Relaxed structures: CeO2

Superlattices of CeO2 and SnO2 were built with (001) interfaces. Each has n planes of Ce and then n of Sn, and n was varied. Each stands free: its atoms and lattice relaxed, so the two kinds of layer share one in-plane lattice. The two pure crystals are given unstrained, in the same structure.

CeO2 (Fm-3m), relaxed in HSE06 (our DFT code):
{"group": "Fm-3m", "cell": {"a": 5.394}, "sites": [["Ce", "4a", 0, 0, 0], ["O", "8c", 0.25, 0.25, 0.25]]}

CeO2 (Fm-3m), relaxed in optB88-vdW+U (VASP):
{"group": "Fm-3m", "cell": {"a": 5.496}, "sites": [["Ce", "4a", 0, 0, 0], ["O", "8c", 0.25, 0.25, 0.25]]}

CeO2 (Fm-3m), relaxed in MS-PBEl (VASP):
{"group": "Fm-3m", "cell": {"a": 5.446}, "sites": [["Ce", "4a", 0, 0, 0], ["O", "8c", 0.25, 0.25, 0.25]]}

CeO2 (Fm-3m), relaxed in r2SCAN+D3(BJ)-ATM (our DFT code):
{"group": "Fm-3m", "cell": {"a": 5.428}, "sites": [["Ce", "4a", 0, 0, 0], ["O", "8c", 0.25, 0.25, 0.25]]}

CeO2 (Fm-3m), relaxed in r2SCANh (VASP):
{"group": "Fm-3m", "cell": {"a": 5.414}, "sites": [["Ce", "4a", 0, 0, 0], ["O", "8c", 0.25, 0.25, 0.25]]}

CeSnO4 (P4/mmm), 1 + 1 superlattice, unstable to distortion according to a learned potential, relaxed in PBEsol (our DFT code):
{"group": "P4/mmm", "cell": {"a": 3.721, "c": 5.277}, "sites": [["Ce", "1d", 0.5, 0.5, 0.5], ["O", "4i", 0, 0.5, 0.2364], ["Sn", "1a", 0, 0, 0]]}

CeSnO4 (P4/mmm), 1 + 1 superlattice, unstable to distortion according to a learned potential, relaxed in r2SCAN (our DFT code):
{"group": "P4/mmm", "cell": {"a": 3.723, "c": 5.298}, "sites": [["Ce", "1d", 0.5, 0.5, 0.5], ["O", "4i", 0, 0.5, 0.2348], ["Sn", "1a", 0, 0, 0]]}

CeSnO4 (P4/mmm), 1 + 1 superlattice, unstable to distortion according to a learned potential, relaxed in optB88-vdW+U (VASP):
{"group": "P4/mmm", "cell": {"a": 3.771, "c": 5.363}, "sites": [["Ce", "1d", 0.5, 0.5, 0.5], ["O", "4i", 0, 0.5, 0.2356], ["Sn", "1a", 0, 0, 0]]}

CeSnO4 (P4/mmm), 1 + 1 superlattice, unstable to distortion according to a learned potential, relaxed in MS-PBEl (VASP):
{"group": "P4/mmm", "cell": {"a": 3.742, "c": 5.316}, "sites": [["Ce", "1d", 0.5, 0.5, 0.5], ["O", "4i", 0, 0.5, 0.2361], ["Sn", "1a", 0, 0, 0]]}

CeSnO4 (P4/mmm), 1 + 1 superlattice, unstable to distortion according to a learned potential, relaxed in r2SCAN+D3(BJ)-ATM (our DFT code):
{"group": "P4/mmm", "cell": {"a": 3.716, "c": 5.288}, "sites": [["Ce", "1d", 0.5, 0.5, 0.5], ["O", "4i", 0, 0.5, 0.2347], ["Sn", "1a", 0, 0, 0]]}

CeSnO4 (P4/mmm), 1 + 1 superlattice, unstable to distortion according to a learned potential, relaxed in r2SCANh (VASP):
{"group": "P4/mmm", "cell": {"a": 3.71, "c": 5.275}, "sites": [["Ce", "1d", 0.5, 0.5, 0.5], ["O", "4i", 0, 0.5, 0.2353], ["Sn", "1a", 0, 0, 0]]}

CeSnO4 (P4/nmm), 2 + 2 superlattice, unstable to distortion according to a learned potential, relaxed in PBEsol (our DFT code):
{"group": "P4/nmm", "origin": 2, "cell": {"a": 3.71, "c": 10.557}, "sites": [["Ce", "2c", 0.25, 0.25, 0.6296], ["O", "2a", 0.25, 0.75, 0], ["O", "2b", 0.25, 0.75, 0.5], ["O", "4f", 0.25, 0.75, 0.2377], ["Sn", "2c", 0.25, 0.25, 0.1193]]}

CeSnO4 (P4/nmm), 2 + 2 superlattice, unstable to distortion according to a learned potential, relaxed in r2SCAN (our DFT code):
{"group": "P4/nmm", "origin": 2, "cell": {"a": 3.714, "c": 10.596}, "sites": [["Ce", "2c", 0.25, 0.25, 0.6306], ["O", "2a", 0.25, 0.75, 0], ["O", "2b", 0.25, 0.75, 0.5], ["O", "4f", 0.25, 0.75, 0.236], ["Sn", "2c", 0.25, 0.25, 0.1184]]}

CeSnO4 (P4/nmm), 2 + 2 superlattice, unstable to distortion according to a learned potential, relaxed in optB88-vdW+U (VASP):
{"group": "P4/nmm", "origin": 2, "cell": {"a": 3.763, "c": 10.722}, "sites": [["Ce", "2c", 0.25, 0.25, 0.6304], ["O", "2a", 0.25, 0.75, 0], ["O", "2b", 0.25, 0.75, 0.5], ["O", "4f", 0.25, 0.75, 0.2366], ["Sn", "2c", 0.25, 0.25, 0.1185]]}

CeSnO4 (P4/nmm), 2 + 2 superlattice, unstable to distortion according to a learned potential, relaxed in MS-PBEl (VASP):
{"group": "P4/nmm", "origin": 2, "cell": {"a": 3.732, "c": 10.633}, "sites": [["Ce", "2c", 0.25, 0.25, 0.6298], ["O", "2a", 0.25, 0.75, 0], ["O", "2b", 0.25, 0.75, 0.5], ["O", "4f", 0.25, 0.75, 0.2374], ["Sn", "2c", 0.25, 0.25, 0.1193]]}

CeSnO4 (P4/nmm), 2 + 2 superlattice, unstable to distortion according to a learned potential, relaxed in r2SCAN+D3(BJ)-ATM (our DFT code):
{"group": "P4/nmm", "origin": 2, "cell": {"a": 3.707, "c": 10.577}, "sites": [["Ce", "2c", 0.25, 0.25, 0.6306], ["O", "2a", 0.25, 0.75, 0], ["O", "2b", 0.25, 0.75, 0.5], ["O", "4f", 0.25, 0.75, 0.2359], ["Sn", "2c", 0.25, 0.25, 0.1183]]}

SnO2 (Fm-3m), unstable to distortion according to a learned potential, relaxed in r2SCAN (our DFT code):
{"group": "Fm-3m", "cell": {"a": 5.067}, "sites": [["O", "8c", 0.25, 0.25, 0.25], ["Sn", "4a", 0, 0, 0]]}

SnO2 (Fm-3m), unstable to distortion according to a learned potential, relaxed in optB88-vdW+U (VASP):
{"group": "Fm-3m", "cell": {"a": 5.134}, "sites": [["O", "8c", 0.25, 0.25, 0.25], ["Sn", "4a", 0, 0, 0]]}

SnO2 (Fm-3m), unstable to distortion according to a learned potential, relaxed in MS-PBEl (VASP):
{"group": "Fm-3m", "cell": {"a": 5.103}, "sites": [["O", "8c", 0.25, 0.25, 0.25], ["Sn", "4a", 0, 0, 0]]}

SnO2 (Fm-3m), unstable to distortion according to a learned potential, relaxed in r2SCAN+D3(BJ)-ATM (our DFT code):
{"group": "Fm-3m", "cell": {"a": 5.058}, "sites": [["O", "8c", 0.25, 0.25, 0.25], ["Sn", "4a", 0, 0, 0]]}
